Relaxed structures: NaCrO2

In NaCrO2, every Cr atom was replaced by V, Fe or In. Each began in the structure of NaCrO2, and the atoms and the lattice relaxed within its symmetry.

NaFeO2 (R-3m), spin-polarized, not the ground state, relaxed in PBEsol (VASP):
{"group": "R-3m", "cell": {"a": 3.005, "c": 16.105}, "sites": [["Fe", "3a", 0, 0, 0], ["Na", "3b", 0, 0, 0.5], ["O", "6c", 0, 0, 0.2655]]}

NaVO2 (R-3m), held on the lattice of NaCrO2, spin-polarized, relaxed in PBEsol (VASP):
{"group": "R-3m", "cell": {"a": 2.986, "c": 15.775}, "sites": [["Na", "3b", 0, 0, 0.5], ["O", "6c", 0, 0, 0.2654], ["V", "3a", 0, 0, 0]]}
